Relaxed structures: Ta3Mo2Rh

In Ta3Mo2Rh, one Mo atom in 8 was replaced by Cr, Fe or W. All runs used one cell of 24 atoms, in which the atoms and the lattice relaxed.

Ta3Mo2Rh (P4/mmm), relaxed in SOGGA (VASP):
{"group": "P4/mmm", "cell": {"a": 3.194, "c": 9.437}, "sites": [["Mo", "2h", 0.5, 0.5, 0.1711], ["Rh", "1d", 0.5, 0.5, 0.5], ["Ta", "1a", 0, 0, 0], ["Ta", "2g", 0, 0, 0.3308]]}

Cr substituting for Mo in Ta3Mo2Rh (P4/mmm), 1 in 8, relaxed in r2SCAN (VASP):
{"group": "I4mm", "cell": {"a": 6.416, "c": 19.018}, "sites": [["Cr", "2a", 0, 0, 0.3367], ["Mo", "2a", 0, 0, 0.1653], ["Mo", "2a", 0, 0, 0.6643], ["Mo", "2a", 0, 0, 0.8355], ["Mo", "4b", 0, 0.5, 0.1647], ["Mo", "4b", 0, 0.5, 0.3356], ["Rh", "2a", 0, 0, 0.4988], ["Rh", "2a", 0, 0, 0.9999], ["Rh", "4b", 0, 0.5, 0.4999], ["Ta", "8c", 0.2472, 0.2472, 0.4141], ["Ta", "8c", 0.2483, 0.2483, 0.2507], ["Ta", "8c", 0.2498, 0.2498, 0.085]]}

Cr substituting for Mo in Ta3Mo2Rh (P4/mmm), 1 in 8, relaxed in PBEsol (VASP):
{"group": "I4mm", "cell": {"a": 6.377, "c": 18.871}, "sites": [["Cr", "2a", 0, 0, 0.3367], ["Mo", "2a", 0, 0, 0.1654], ["Mo", "2a", 0, 0, 0.6645], ["Mo", "2a", 0, 0, 0.8355], ["Mo", "4b", 0, 0.5, 0.1647], ["Mo", "4b", 0, 0.5, 0.3354], ["Rh", "2a", 0, 0, 0.4991], ["Rh", "2a", 0, 0, 0.9999], ["Rh", "4b", 0, 0.5, 0.4998], ["Ta", "8c", 0.2473, 0.2473, 0.4143], ["Ta", "8c", 0.2484, 0.2484, 0.2507], ["Ta", "8c", 0.2498, 0.2498, 0.0848]]}

Cr substituting for Mo in Ta3Mo2Rh (P4/mmm), 1 in 8, relaxed in SOGGA (VASP):
{"group": "I4mm", "cell": {"a": 6.364, "c": 18.829}, "sites": [["Cr", "2a", 0, 0, 0.3366], ["Mo", "2a", 0, 0, 0.1654], ["Mo", "2a", 0, 0, 0.6646], ["Mo", "2a", 0, 0, 0.8354], ["Mo", "4b", 0, 0.5, 0.1648], ["Mo", "4b", 0, 0.5, 0.3354], ["Rh", "2a", 0, 0, 0.4991], ["Rh", "2a", 0, 0, 0.9999], ["Rh", "4b", 0, 0.5, 0.4998], ["Ta", "8c", 0.2474, 0.2474, 0.4144], ["Ta", "8c", 0.2484, 0.2484, 0.2507], ["Ta", "8c", 0.2498, 0.2498, 0.0846]]}

Fe substituting for Mo in Ta3Mo2Rh (P4/mmm), 1 in 8, spin-polarized, relaxed in r2SCAN (VASP):
{"group": "I4mm", "cell": {"a": 6.416, "c": 19.0}, "sites": [["Fe", "2a", 0, 0, 0.3362], ["Mo", "2a", 0, 0, 0.1659], ["Mo", "2a", 0, 0, 0.6635], ["Mo", "2a", 0, 0, 0.8352], ["Mo", "4b", 0, 0.5, 0.1651], ["Mo", "4b", 0, 0.5, 0.336], ["Rh", "2a", 0, 0, 0.497], ["Rh", "2a", 0, 0, 0.9996], ["Rh", "4b", 0, 0.5, 0.0003], ["Ta", "8c", 0.2488, 0.2488, 0.4145], ["Ta", "8c", 0.2493, 0.2493, 0.2502], ["Ta", "8c", 0.2498, 0.2498, 0.0852]]}

Fe substituting for Mo in Ta3Mo2Rh (P4/mmm), 1 in 8, spin-polarized, relaxed in PBEsol (VASP):
{"group": "I4mm", "cell": {"a": 6.373, "c": 18.832}, "sites": [["Fe", "2a", 0, 0, 0.3373], ["Mo", "2a", 0, 0, 0.1665], ["Mo", "2a", 0, 0, 0.6642], ["Mo", "2a", 0, 0, 0.8353], ["Mo", "4b", 0, 0.5, 0.1651], ["Mo", "4b", 0, 0.5, 0.3357], ["Rh", "2a", 0, 0, 0.4971], ["Rh", "2a", 0, 0, 0], ["Rh", "4b", 0, 0.5, 0.4996], ["Ta", "8c", 0.2486, 0.2486, 0.4145], ["Ta", "8c", 0.2492, 0.2492, 0.2502], ["Ta", "8c", 0.2498, 0.2498, 0.0849]]}

Fe substituting for Mo in Ta3Mo2Rh (P4/mmm), 1 in 8, spin-polarized, relaxed in SOGGA (VASP):
{"group": "I4mm", "cell": {"a": 6.359, "c": 18.793}, "sites": [["Fe", "2a", 0, 0, 0.3372], ["Mo", "2a", 0, 0, 0.1664], ["Mo", "2a", 0, 0, 0.6642], ["Mo", "2a", 0, 0, 0.8352], ["Mo", "4b", 0, 0.5, 0.1651], ["Mo", "4b", 0, 0.5, 0.3357], ["Rh", "2a", 0, 0, 0.4972], ["Rh", "2a", 0, 0, 0.9999], ["Rh", "4b", 0, 0.5, 0.4996], ["Ta", "8c", 0.2485, 0.2485, 0.4146], ["Ta", "8c", 0.2492, 0.2492, 0.2503], ["Ta", "8c", 0.2498, 0.2498, 0.0848]]}

W substituting for Mo in Ta3Mo2Rh (P4/mmm), 1 in 8, relaxed in r2SCAN (VASP):
{"group": "I4mm", "cell": {"a": 6.442, "c": 19.075}, "sites": [["Mo", "2a", 0, 0, 0.1644], ["Mo", "2a", 0, 0, 0.6643], ["Mo", "2a", 0, 0, 0.8357], ["Mo", "4b", 0, 0.5, 0.1642], ["Mo", "4b", 0, 0.5, 0.3356], ["Rh", "2a", 0, 0, 0.0003], ["Rh", "2a", 0, 0, 0.5002], ["Rh", "4b", 0, 0.5, 0.4999], ["Ta", "8c", 0.2496, 0.2496, 0.9152], ["Ta", "8c", 0.2497, 0.2497, 0.7499], ["Ta", "8c", 0.25, 0.25, 0.0849], ["W", "2a", 0, 0, 0.3353]]}

W substituting for Mo in Ta3Mo2Rh (P4/mmm), 1 in 8, relaxed in PBEsol (VASP):
{"group": "I4mm", "cell": {"a": 6.403, "c": 18.926}, "sites": [["Mo", "2a", 0, 0, 0.1644], ["Mo", "2a", 0, 0, 0.6644], ["Mo", "2a", 0, 0, 0.8356], ["Mo", "4b", 0, 0.5, 0.1643], ["Mo", "4b", 0, 0.5, 0.3356], ["Rh", "2a", 0, 0, 0.0003], ["Rh", "2a", 0, 0, 0.5002], ["Rh", "4b", 0, 0.5, 0.5], ["Ta", "8c", 0.2495, 0.2495, 0.9155], ["Ta", "8c", 0.2497, 0.2497, 0.7499], ["Ta", "8c", 0.25, 0.25, 0.5847], ["W", "2a", 0, 0, 0.3352]]}

W substituting for Mo in Ta3Mo2Rh (P4/mmm), 1 in 8, relaxed in SOGGA (VASP):
{"group": "I4mm", "cell": {"a": 6.39, "c": 18.884}, "sites": [["Mo", "2a", 0, 0, 0.1645], ["Mo", "2a", 0, 0, 0.6644], ["Mo", "2a", 0, 0, 0.8356], ["Mo", "4b", 0, 0.5, 0.1643], ["Mo", "4b", 0, 0.5, 0.3355], ["Rh", "2a", 0, 0, 0.0002], ["Rh", "2a", 0, 0, 0.5002], ["Rh", "4b", 0, 0.5, 0.5], ["Ta", "8c", 0.2495, 0.2495, 0.9156], ["Ta", "8c", 0.2496, 0.2496, 0.7499], ["Ta", "8c", 0.25, 0.25, 0.5846], ["W", "2a", 0, 0, 0.3352]]}
